Relaxed structures: Sr3VN3

One point defect at a time was put into Sr3VN3: V vacancy; Sr vacancy (site 1 of 2); Sr vacancy (site 2 of 2). The perfect cell has 28 atoms. Its lattice was held, and the atoms relaxed.

Sr3VN3 (Cmcm), relaxed in r2SCAN+rVV10:
{"group": "Cmcm", "cell": {"a": 8.851, "b": 10.826, "c": 5.396}, "sites": [["N", "4c", 0, 0.1308, 0.75], ["N", "8g", 0.1842, 0.371, 0.75], ["Sr", "4c", 0, 0.1094, 0.25], ["Sr", "8g", 0.2077, 0.3841, 0.25], ["V", "4c", 0, 0.2991, 0.75]]}

A neutral V vacancy in Sr3VN3 (Cmcm), 28-atom cell, spin-polarized, relaxed in r2SCAN:
{"group": "Imm2", "cell": {"a": 8.889, "b": 10.827, "c": 10.87}, "sites": [["N", "2a", 0, 0, 0.8639], ["N", "2b", 0, 0.5, 0.9084], ["N", "4c", 0.1838, 0, 0.6283], ["N", "4c", 0.2362, 0.5, 0.6161], ["N", "4d", 0, 0.2528, 0.1364], ["N", "8e", 0.183, 0.2497, 0.3707], ["Sr", "2a", 0, 0, 0.1027], ["Sr", "2b", 0, 0.5, 0.1196], ["Sr", "4c", 0.2175, 0.5, 0.3815], ["Sr", "4c", 0.2303, 0, 0.3714], ["Sr", "4d", 0, 0.2584, 0.8967], ["Sr", "8e", 0.2095, 0.2571, 0.6155], ["V", "2a", 0, 0, 0.6974], ["V", "4d", 0, 0.2481, 0.3007]]}

A neutral V vacancy in Sr3VN3 (Cmcm), 28-atom cell, spin-polarized, relaxed in PBEsol:
{"group": "Imm2", "cell": {"a": 8.813, "b": 10.726, "c": 10.793}, "sites": [["N", "2a", 0, 0, 0.8633], ["N", "2b", 0, 0.5, 0.9073], ["N", "4c", 0.1846, 0, 0.6273], ["N", "4c", 0.2373, 0.5, 0.6158], ["N", "4d", 0, 0.2528, 0.1362], ["N", "8e", 0.1846, 0.25, 0.3711], ["Sr", "2a", 0, 0, 0.1033], ["Sr", "2b", 0, 0.5, 0.1196], ["Sr", "4c", 0.2161, 0.5, 0.3816], ["Sr", "4c", 0.2289, 0, 0.3714], ["Sr", "4d", 0, 0.2574, 0.8971], ["Sr", "8e", 0.2095, 0.2575, 0.6158], ["V", "2a", 0, 0, 0.6967], ["V", "4d", 0, 0.2478, 0.3013]]}

A neutral V vacancy in Sr3VN3 (Cmcm), 28-atom cell, spin-polarized, relaxed in r2SCAN+rVV10:
{"group": "Imm2", "cell": {"a": 8.851, "b": 10.792, "c": 10.826}, "sites": [["N", "2a", 0, 0, 0.8641], ["N", "2b", 0, 0.5, 0.9081], ["N", "4c", 0.1845, 0, 0.6277], ["N", "4c", 0.2352, 0.5, 0.6166], ["N", "4d", 0, 0.2524, 0.1361], ["N", "8e", 0.1838, 0.2499, 0.3708], ["Sr", "2a", 0, 0, 0.1029], ["Sr", "2b", 0, 0.5, 0.1198], ["Sr", "4c", 0.2167, 0.5, 0.3815], ["Sr", "4c", 0.2297, 0, 0.3718], ["Sr", "4d", 0, 0.2582, 0.8963], ["Sr", "8e", 0.2087, 0.2572, 0.6156], ["V", "2a", 0, 0, 0.697], ["V", "4d", 0, 0.248, 0.3008]]}

A neutral V vacancy in Sr3VN3 (Cmcm), 28-atom cell, spin-polarized, relaxed in HSE06:
{"group": "Imm2", "cell": {"a": 8.87, "b": 10.797, "c": 10.839}, "sites": [["N", "2a", 0, 0, 0.8642], ["N", "2b", 0, 0.5, 0.9093], ["N", "4c", 0.1832, 0, 0.6293], ["N", "4c", 0.2366, 0.5, 0.6158], ["N", "4d", 0, 0.2528, 0.1368], ["N", "8e", 0.1821, 0.2495, 0.3704], ["Sr", "2a", 0, 0, 0.1024], ["Sr", "2b", 0, 0.5, 0.1197], ["Sr", "4c", 0.2187, 0.5, 0.3815], ["Sr", "4c", 0.232, 0, 0.3708], ["Sr", "4d", 0, 0.2593, 0.8968], ["Sr", "8e", 0.2099, 0.2568, 0.6152], ["V", "2a", 0, 0, 0.6979], ["V", "4d", 0, 0.2479, 0.3006]]}

A neutral Sr vacancy (site 1 of 2) in Sr3VN3 (Cmcm), 28-atom cell, spin-polarized, relaxed in r2SCAN:
{"group": "Imm2", "cell": {"a": 8.889, "b": 10.827, "c": 10.87}, "sites": [["N", "2a", 0, 0, 0.8723], ["N", "2b", 0, 0.5, 0.8478], ["N", "4c", 0.1776, 0, 0.6322], ["N", "4c", 0.1807, 0.5, 0.6118], ["N", "4d", 0, 0.2321, 0.1395], ["N", "8e", 0.1853, 0.2463, 0.373], ["Sr", "2a", 0, 0, 0.1052], ["Sr", "4c", 0.2046, 0.5, 0.3661], ["Sr", "4c", 0.2204, 0, 0.3972], ["Sr", "4d", 0, 0.2587, 0.9028], ["Sr", "8e", 0.215, 0.2467, 0.619], ["V", "2a", 0, 0, 0.7052], ["V", "2b", 0, 0.5, 0.6841], ["V", "4d", 0, 0.2384, 0.304]]}

A neutral Sr vacancy (site 1 of 2) in Sr3VN3 (Cmcm), 28-atom cell, spin-polarized, relaxed in PBEsol:
{"group": "Imm2", "cell": {"a": 8.813, "b": 10.726, "c": 10.793}, "sites": [["N", "2a", 0, 0, 0.8717], ["N", "2b", 0, 0.5, 0.8492], ["N", "4c", 0.178, 0, 0.6309], ["N", "4c", 0.1831, 0.5, 0.6124], ["N", "4d", 0, 0.2319, 0.1399], ["N", "8e", 0.1868, 0.2469, 0.3733], ["Sr", "2a", 0, 0, 0.1053], ["Sr", "4c", 0.2039, 0.5, 0.3673], ["Sr", "4c", 0.22, 0, 0.3952], ["Sr", "4d", 0, 0.2605, 0.9028], ["Sr", "8e", 0.2142, 0.2485, 0.6189], ["V", "2a", 0, 0, 0.7044], ["V", "2b", 0, 0.5, 0.6846], ["V", "4d", 0, 0.2391, 0.3045]]}

A neutral Sr vacancy (site 1 of 2) in Sr3VN3 (Cmcm), 28-atom cell, spin-polarized, relaxed in r2SCAN+rVV10:
{"group": "Imm2", "cell": {"a": 8.851, "b": 10.792, "c": 10.826}, "sites": [["N", "2a", 0, 0, 0.8724], ["N", "2b", 0, 0.5, 0.8482], ["N", "4c", 0.1785, 0, 0.6319], ["N", "4c", 0.1816, 0.5, 0.6119], ["N", "4d", 0, 0.2324, 0.1395], ["N", "8e", 0.1861, 0.2465, 0.3733], ["Sr", "2a", 0, 0, 0.1053], ["Sr", "4c", 0.204, 0.5, 0.366], ["Sr", "4c", 0.2203, 0, 0.3969], ["Sr", "4d", 0, 0.2586, 0.9028], ["Sr", "8e", 0.2145, 0.2467, 0.619], ["V", "2a", 0, 0, 0.7048], ["V", "2b", 0, 0.5, 0.684], ["V", "4d", 0, 0.2387, 0.3043]]}

A neutral Sr vacancy (site 1 of 2) in Sr3VN3 (Cmcm), 28-atom cell, spin-polarized, relaxed in HSE06:
{"group": "Imm2", "cell": {"a": 8.87, "b": 10.797, "c": 10.839}, "sites": [["N", "2a", 0, 0, 0.8725], ["N", "2b", 0, 0.5, 0.8473], ["N", "4c", 0.1772, 0, 0.6327], ["N", "4c", 0.1794, 0.5, 0.6115], ["N", "4d", 0, 0.2326, 0.1396], ["N", "8e", 0.1845, 0.2464, 0.3727], ["Sr", "2a", 0, 0, 0.1052], ["Sr", "4c", 0.2054, 0.5, 0.366], ["Sr", "4c", 0.2207, 0, 0.398], ["Sr", "4d", 0, 0.2576, 0.9025], ["Sr", "8e", 0.2152, 0.2461, 0.6193], ["V", "2a", 0, 0, 0.7054], ["V", "2b", 0, 0.5, 0.6838], ["V", "4d", 0, 0.237, 0.3037]]}

A neutral Sr vacancy (site 2 of 2) in Sr3VN3 (Cmcm), 28-atom cell, spin-polarized, relaxed in r2SCAN:
27
Lattice="-4.4443 -5.4349 -5.4134 -4.4443 5.4349 -5.4134 4.4443 5.4349 -5.4134" pbc="T T T"
Sr -4.337 4.243 -14.84
V -4.278 2.18 -12.18
N -4.17 3.971 -12.18
Sr -1.622 4.349 -12.18
N -1.608 6.92 -12.18
N -6.077 -1.284 -9.468
Sr -6.383 1.4 -9.505
N -0.111 1.378 -9.453
Sr -4.337 4.243 -9.52
N -1.633 4.151 -9.479
V -0.098 3.214 -9.385
Sr -1.939 6.835 -9.442
Sr -2.684 0.985 -9.331
Sr -0.216 1.03 -6.767
N -2.824 1.588 -6.767
V -4.445 2.308 -6.767
N -4.439 4.131 -6.767
Sr 1.865 4.144 -6.767
Sr -1.857 4.224 -6.767
N -1.405 6.761 -6.767
N 1.749 6.79 -6.767
Sr -2.684 0.985 -4.203
N 1.531 3.899 -4.224
N -0.111 1.378 -4.081
V -0.098 3.214 -4.149
N -2.913 -1.536 -3.897
Sr -0.048 1.282 -1.353

A neutral Sr vacancy (site 2 of 2) in Sr3VN3 (Cmcm), 28-atom cell, spin-polarized, relaxed in PBEsol:
27
Lattice="-4.4065 -5.3967 -5.363 -4.4065 5.3967 -5.363 4.4065 5.3967 -5.363" pbc="T T T"
Sr -4.351 4.201 -14.685
N -2.658 1.36 -12.067
V -4.261 2.159 -12.067
N -4.157 3.955 -12.067
Sr -1.649 4.279 -12.067
N -1.608 6.856 -12.067
N -6.03 -1.291 -9.385
Sr -6.307 1.358 -9.424
N -0.094 1.379 -9.363
N -1.624 4.105 -9.386
Sr -4.351 4.201 -9.448
Sr -2.656 1.026 -9.274
V -0.079 3.199 -9.316
Sr -1.901 6.754 -9.347
Sr -0.188 1.03 -6.704
N -2.785 1.598 -6.704
V -4.414 2.287 -6.704
N -4.412 4.098 -6.704
Sr 1.84 4.138 -6.704
Sr -1.842 4.173 -6.704
N -1.423 6.686 -6.704
N 1.542 3.891 -4.192
Sr -2.656 1.026 -4.133
V -0.079 3.199 -4.091
N -0.094 1.379 -4.044
N -2.865 -1.506 -3.852
Sr -0.012 1.263 -1.341

A neutral Sr vacancy (site 2 of 2) in Sr3VN3 (Cmcm), 28-atom cell, spin-polarized, relaxed in r2SCAN+rVV10:
27
Lattice="-4.4255 -5.4132 -5.3959 -4.4255 5.4132 -5.3959 4.4255 5.4132 -5.3959" pbc="T T T"
Sr -4.377 4.223 -14.791
N -2.677 1.374 -12.141
V -4.275 2.17 -12.141
N -4.177 3.957 -12.141
Sr -1.631 4.297 -12.141
N -1.621 6.875 -12.141
Sr -6.346 1.362 -9.462
Sr -4.377 4.223 -9.491
N -6.056 -1.3 -9.439
N -0.093 1.376 -9.424
V -0.077 3.208 -9.363
N -1.631 4.113 -9.447
Sr -1.92 6.775 -9.423
Sr -2.662 1.023 -9.307
Sr -0.189 1.034 -6.745
N -2.81 1.588 -6.745
V -4.439 2.291 -6.745
N -4.433 4.113 -6.745
Sr -1.858 4.185 -6.745
Sr 1.849 4.154 -6.745
N -1.417 6.718 -6.745
Sr -2.662 1.023 -4.183
N 1.552 3.901 -4.204
N -0.093 1.376 -4.066
V -0.077 3.208 -4.127
N -2.873 -1.512 -3.89
Sr 0.002 1.284 -1.349

A neutral Sr vacancy (site 2 of 2) in Sr3VN3 (Cmcm), 28-atom cell, spin-polarized, relaxed in HSE06:
27
Lattice="-4.4352 -5.4193 -5.3986 -4.4352 5.4193 -5.3986 4.4352 5.4193 -5.3986" pbc="T T T"
Sr -4.282 4.233 -14.804
V -4.259 2.176 -12.147
N -4.144 3.958 -12.147
Sr -1.607 4.367 -12.147
N -1.589 6.913 -12.147
Sr -6.377 1.42 -9.481
Sr -4.282 4.233 -9.489
N -1.623 4.152 -9.461
N -6.058 -1.268 -9.434
N -0.122 1.369 -9.429
Sr -1.942 6.84 -9.414
Sr -2.688 0.954 -9.3
V -0.113 3.199 -9.344
Sr -0.243 1.016 -6.748
N -2.821 1.573 -6.748
V -4.425 2.307 -6.748
N -4.42 4.123 -6.748
Sr 1.867 4.112 -6.748
Sr -1.848 4.233 -6.748
N -1.389 6.759 -6.748
N 1.737 6.753 -6.748
Sr -2.688 0.954 -4.196
V -0.113 3.199 -4.152
N 1.503 3.875 -4.207
N -0.122 1.369 -4.067
N -2.932 -1.544 -3.891
Sr -0.081 1.269 -1.35
